Computed properties of HfNi4Al3 (P4/mmm)

This crystal was built from HfIr4Al3 (P4/mmm) by replacing Ir by Ni.

We optimised the atoms and lattice with plane-wave PBEsol in our DFT code, keeping the symmetry. For comparison we relaxed it with the machine-learned potential PET-OMat-S.

Computing times, on virtual CPUs of a shared AMD EPYC server
Method | k-points | One run
PBEsol (our DFT code) | 9×9×5 | 22 s on 1 CPU
r2SCAN (our DFT code) | 9×9×5 | 41 s on 1 CPU
MS-B86bl (VASP) | 9×9×5 | not given
HSE06 (our DFT code) | 7×7×4 | 66 s on 2 CPUs
HISS (our DFT code) | 7×7×4 | 65 s on 2 CPUs
PET-OMat-S | n/a | under 1 s on 1 CPU
One run is the wall time to compute the 8-atom cell from scratch, at fixed geometry with those k-points, plus any analysis of its bands, orbitals and charges, which differs between methods.

The properties listed below are for a state with no moment on Ni. The resistivity is only the part that phonons cause in a perfect, ordered crystal, by the Boltzmann equation with harmonic phonons and no thermal expansion. In tests, half of 74 compounds measured 1.1 to 2 times r2SCAN's value, or 1.2 to 2.1 times PBEsol's, in part from their defects. A quarter measured more, carbides often several times as much, and a few about a third less than was computed. Spin-orbit coupling is left out, and can matter with Hf: in tests with Ta, W, Re, Ir and Pt, leaving it out put the resistivity 4 to 36% low. The mean over directions is the inverse of the mean conductivity, and is near a polycrystal's value.

data_HfNi4Al3
_symmetry_space_group_name_H-M 'P4/mmm'
_symmetry_Int_Tables_number 123
_cell_length_a 4.161
_cell_length_b 4.161
_cell_length_c 5.907
_cell_angle_alpha 90
_cell_angle_beta 90
_cell_angle_gamma 90
loop_
_atom_site_label
_atom_site_fract_x
_atom_site_fract_y
_atom_site_fract_z
Al1 0 0 0.5
Al2 0.5 0.5 0
Al3 0.5 0.5 0.5
Hf1 0 0 0
Ni1 0 0.5 0.2638

Formation energy (eV/atom): PBEsol gives −0.611, PET-OMat-S gives −0.600
Volume per atom (Å³): PBEsol gives 12.79, PET-OMat-S gives 13.12
Resistivity from phonons at 300 K (mean over directions), in μΩ cm: PBEsol gives 21.8
Bulk modulus (GPa): PBEsol gives 170, PET-OMat-S gives 157

It has no band gap in PBEsol. It has none in HSE06 or HISS either.

At 0 K, PBEsol finds no imaginary vibration in a supercell of 144 atoms.